Relaxed structures: C

The crystal structure of C was changed from P63/mmc to P43212, R-3 or Ia-3. The composition was held, and the atoms and the lattice relaxed within each structure's symmetry.

C (Ia-3), relaxed in rev-vdW-DF2 (CP2K):
{"group": "Ia-3", "cell": {"a": 4.487}, "sites": [["C", "16c", 0.1561, 0.1561, 0.1561]]}
